Relaxed structures: Zr8CuRuRh2

In Zr8CuRuRh2, every Zr atom was replaced by Sc, Ti, Hf or Ta. Each began in the structure of Zr8CuRuRh2, and the atoms and the lattice relaxed within its symmetry.

Zr8CuRuRh2 (I4/mmm), relaxed in LDA (VASP):
{"group": "I4/mmm", "cell": {"a": 4.581, "c": 20.834}, "sites": [["Cu", "2a", 0, 0, 0], ["Rh", "4d", 0, 0.5, 0.25], ["Ru", "2b", 0, 0, 0.5], ["Zr", "4e", 0, 0, 0.173], ["Zr", "4e", 0, 0, 0.3273], ["Zr", "8g", 0, 0.5, 0.0767]]}

Zr8CuRuRh2 (I4/mmm), relaxed in SOGGA11 (VASP):
{"group": "I4/mmm", "cell": {"a": 4.669, "c": 21.477}, "sites": [["Cu", "2a", 0, 0, 0], ["Rh", "4d", 0, 0.5, 0.25], ["Ru", "2b", 0, 0, 0.5], ["Zr", "4e", 0, 0, 0.1735], ["Zr", "4e", 0, 0, 0.3264], ["Zr", "8g", 0, 0.5, 0.0769]]}

Sc8CuRuRh2 (I4/mmm), relaxed in PBEsol (our DFT code):
{"group": "I4/mmm", "cell": {"a": 4.516, "c": 22.613}, "sites": [["Cu", "2a", 0, 0, 0], ["Rh", "4d", 0, 0.5, 0.25], ["Ru", "2b", 0, 0, 0.5], ["Sc", "4e", 0, 0, 0.1819], ["Sc", "4e", 0, 0, 0.32], ["Sc", "8g", 0, 0.5, 0.0683]]}

Sc8CuRuRh2 (I4/mmm), relaxed in SOGGA11 (VASP):
{"group": "I4/mmm", "cell": {"a": 4.615, "c": 23.838}, "sites": [["Cu", "2a", 0, 0, 0], ["Rh", "4d", 0, 0.5, 0.25], ["Ru", "2b", 0, 0, 0.5], ["Sc", "4e", 0, 0, 0.1837], ["Sc", "4e", 0, 0, 0.3162], ["Sc", "8g", 0, 0.5, 0.0663]]}

Sc8CuRuRh2 (I4/mmm), relaxed in r2SCAN+SOC (our DFT code):
{"group": "I4/mmm", "cell": {"a": 4.534, "c": 23.282}, "sites": [["Cu", "2a", 0, 0, 0], ["Rh", "4d", 0, 0.5, 0.25], ["Ru", "2b", 0, 0, 0.5], ["Sc", "4e", 0, 0, 0.1823], ["Sc", "4e", 0, 0, 0.3187], ["Sc", "8g", 0, 0.5, 0.0673]]}

Sc8CuRuRh2 (I4/mmm), relaxed in HSE06 (our DFT code):
{"group": "I4/mmm", "cell": {"a": 4.544, "c": 23.228}, "sites": [["Cu", "2a", 0, 0, 0], ["Rh", "4d", 0, 0.5, 0.25], ["Ru", "2b", 0, 0, 0.5], ["Sc", "4e", 0, 0, 0.1826], ["Sc", "4e", 0, 0, 0.319], ["Sc", "8g", 0, 0.5, 0.0671]]}

Ti8CuRuRh2 (I4/mmm), relaxed in PBEsol (our DFT code):
{"group": "I4/mmm", "cell": {"a": 4.272, "c": 19.471}, "sites": [["Cu", "2a", 0, 0, 0], ["Rh", "4d", 0, 0.5, 0.25], ["Ru", "2b", 0, 0, 0.5], ["Ti", "4e", 0, 0, 0.1694], ["Ti", "4e", 0, 0, 0.3309], ["Ti", "8g", 0, 0.5, 0.0797]]}

Ti8CuRuRh2 (I4/mmm), relaxed in SOGGA11 (VASP):
{"group": "I4/mmm", "cell": {"a": 4.366, "c": 20.046}, "sites": [["Cu", "2a", 0, 0, 0], ["Rh", "4d", 0, 0.5, 0.25], ["Ru", "2b", 0, 0, 0.5], ["Ti", "4e", 0, 0, 0.1705], ["Ti", "4e", 0, 0, 0.3298], ["Ti", "8g", 0, 0.5, 0.0794]]}

Ti8CuRuRh2 (I4/mmm), relaxed in r2SCAN+SOC (our DFT code):
{"group": "I4/mmm", "cell": {"a": 4.298, "c": 19.709}, "sites": [["Cu", "2a", 0, 0, 0], ["Rh", "4d", 0, 0.5, 0.25], ["Ru", "2b", 0, 0, 0.5], ["Ti", "4e", 0, 0, 0.1697], ["Ti", "4e", 0, 0, 0.3307], ["Ti", "8g", 0, 0.5, 0.0795]]}

Ti8CuRuRh2 (I4/mmm), relaxed in HSE06 (our DFT code):
{"group": "I4/mmm", "cell": {"a": 4.266, "c": 19.866}, "sites": [["Cu", "2a", 0, 0, 0], ["Rh", "4d", 0, 0.5, 0.25], ["Ru", "2b", 0, 0, 0.5], ["Ti", "4e", 0, 0, 0.17], ["Ti", "4e", 0, 0, 0.3308], ["Ti", "8g", 0, 0.5, 0.08]]}

Hf8CuRuRh2 (I4/mmm), relaxed in PBEsol (our DFT code) (doubtful: two programs disagree under PBEsol):
{"group": "I4/mmm", "cell": {"a": 4.557, "c": 20.932}, "sites": [["Cu", "2a", 0, 0, 0], ["Hf", "4e", 0, 0, 0.1722], ["Hf", "4e", 0, 0, 0.3275], ["Hf", "8g", 0, 0.5, 0.0769], ["Rh", "4d", 0, 0.5, 0.25], ["Ru", "2b", 0, 0, 0.5]]}

Hf8CuRuRh2 (I4/mmm), relaxed in SOGGA11 (VASP):
{"group": "I4/mmm", "cell": {"a": 4.639, "c": 21.52}, "sites": [["Cu", "2a", 0, 0, 0], ["Hf", "4e", 0, 0, 0.1729], ["Hf", "4e", 0, 0, 0.3261], ["Hf", "8g", 0, 0.5, 0.077], ["Rh", "4d", 0, 0.5, 0.25], ["Ru", "2b", 0, 0, 0.5]]}

Hf8CuRuRh2 (I4/mmm), relaxed in r2SCAN+SOC (our DFT code):
{"group": "I4/mmm", "cell": {"a": 4.58, "c": 21.161}, "sites": [["Cu", "2a", 0, 0, 0], ["Hf", "4e", 0, 0, 0.1723], ["Hf", "4e", 0, 0, 0.3273], ["Hf", "8g", 0, 0.5, 0.0769], ["Rh", "4d", 0, 0.5, 0.25], ["Ru", "2b", 0, 0, 0.5]]}

Hf8CuRuRh2 (I4/mmm), relaxed in HSE06 (our DFT code):
{"group": "I4/mmm", "cell": {"a": 4.581, "c": 21.382}, "sites": [["Cu", "2a", 0, 0, 0], ["Hf", "4e", 0, 0, 0.1724], ["Hf", "4e", 0, 0, 0.3271], ["Hf", "8g", 0, 0.5, 0.0772], ["Rh", "4d", 0, 0.5, 0.25], ["Ru", "2b", 0, 0, 0.5]]}

Ta8CuRuRh2 (I4/mmm), unstable to distortion according to a learned potential, relaxed in PBEsol (our DFT code):
{"group": "I4/mmm", "cell": {"a": 4.549, "c": 18.857}, "sites": [["Cu", "2a", 0, 0, 0], ["Rh", "4d", 0, 0.5, 0.25], ["Ru", "2b", 0, 0, 0.5], ["Ta", "4e", 0, 0, 0.168], ["Ta", "4e", 0, 0, 0.3328], ["Ta", "8g", 0, 0.5, 0.0802]]}

Ta8CuRuRh2 (I4/mmm), unstable to distortion according to a learned potential, relaxed in LDA (VASP):
{"group": "I4/mmm", "cell": {"a": 4.53, "c": 18.684}, "sites": [["Cu", "2a", 0, 0, 0], ["Rh", "4d", 0, 0.5, 0.25], ["Ru", "2b", 0, 0, 0.5], ["Ta", "4e", 0, 0, 0.1679], ["Ta", "4e", 0, 0, 0.3328], ["Ta", "8g", 0, 0.5, 0.0801]]}

Ta8CuRuRh2 (I4/mmm), unstable to distortion according to a learned potential, relaxed in SOGGA11 (VASP):
{"group": "I4/mmm", "cell": {"a": 4.612, "c": 19.237}, "sites": [["Cu", "2a", 0, 0, 0], ["Rh", "4d", 0, 0.5, 0.25], ["Ru", "2b", 0, 0, 0.5], ["Ta", "4e", 0, 0, 0.1684], ["Ta", "4e", 0, 0, 0.3325], ["Ta", "8g", 0, 0.5, 0.0807]]}

Ta8CuRuRh2 (I4/mmm), unstable to distortion according to a learned potential, relaxed in r2SCAN+SOC (our DFT code):
{"group": "I4/mmm", "cell": {"a": 4.556, "c": 19.1}, "sites": [["Cu", "2a", 0, 0, 0], ["Rh", "4d", 0, 0.5, 0.25], ["Ru", "2b", 0, 0, 0.5], ["Ta", "4e", 0, 0, 0.1681], ["Ta", "4e", 0, 0, 0.3327], ["Ta", "8g", 0, 0.5, 0.08]]}

Ta8CuRuRh2 (I4/mmm), unstable to distortion according to a learned potential, relaxed in HSE06 (our DFT code):
{"group": "I4/mmm", "cell": {"a": 4.541, "c": 19.226}, "sites": [["Cu", "2a", 0, 0, 0], ["Rh", "4d", 0, 0.5, 0.25], ["Ru", "2b", 0, 0, 0.5], ["Ta", "4e", 0, 0, 0.1684], ["Ta", "4e", 0, 0, 0.3328], ["Ta", "8g", 0, 0.5, 0.0802]]}

Ta8CuRuRh2 (I4/mmm), held on the lattice of Zr8CuRuRh2, relaxed in r2SCAN (our DFT code):
{"group": "I4/mmm", "cell": {"a": 4.651, "c": 21.336}, "sites": [["Cu", "2a", 0, 0, 0], ["Rh", "4d", 0, 0.5, 0.25], ["Ru", "2b", 0, 0, 0.5], ["Ta", "4e", 0, 0, 0.1698], ["Ta", "4e", 0, 0, 0.3344], ["Ta", "8g", 0, 0.5, 0.0792]]}

Ta8CuRuRh2 (I4/mmm), held on the lattice of Zr8CuRuRh2, relaxed in PBEsol (our DFT code):
{"group": "I4/mmm", "cell": {"a": 4.612, "c": 21.028}, "sites": [["Cu", "2a", 0, 0, 0], ["Rh", "4d", 0, 0.5, 0.25], ["Ru", "2b", 0, 0, 0.5], ["Ta", "4e", 0, 0, 0.1699], ["Ta", "4e", 0, 0, 0.334], ["Ta", "8g", 0, 0.5, 0.0794]]}

Ta8CuRuRh2 (I4/mmm), held on the lattice of Zr8CuRuRh2, relaxed in SOGGA11 (VASP):
{"group": "I4/mmm", "cell": {"a": 4.669, "c": 21.477}, "sites": [["Cu", "2a", 0, 0, 0], ["Rh", "4d", 0, 0.5, 0.25], ["Ru", "2b", 0, 0, 0.5], ["Ta", "4e", 0, 0, 0.1706], ["Ta", "4e", 0, 0, 0.3343], ["Ta", "8g", 0, 0.5, 0.0799]]}

Ta8CuRuRh2 (I4/mmm), held on the lattice of Zr8CuRuRh2, relaxed in r2SCAN+SOC (our DFT code):
{"group": "I4/mmm", "cell": {"a": 4.651, "c": 21.337}, "sites": [["Cu", "2a", 0, 0, 0], ["Rh", "4d", 0, 0.5, 0.25], ["Ru", "2b", 0, 0, 0.5], ["Ta", "4e", 0, 0, 0.1699], ["Ta", "4e", 0, 0, 0.3342], ["Ta", "8g", 0, 0.5, 0.079]]}

Ta8CuRuRh2 (I4/mmm), held on the lattice of Zr8CuRuRh2, relaxed in HSE06 (our DFT code):
{"group": "I4/mmm", "cell": {"a": 4.625, "c": 21.452}, "sites": [["Cu", "2a", 0, 0, 0], ["Rh", "4d", 0, 0.5, 0.25], ["Ru", "2b", 0, 0, 0.5], ["Ta", "4e", 0, 0, 0.1689], ["Ta", "4e", 0, 0, 0.3352], ["Ta", "8g", 0, 0.5, 0.0782]]}
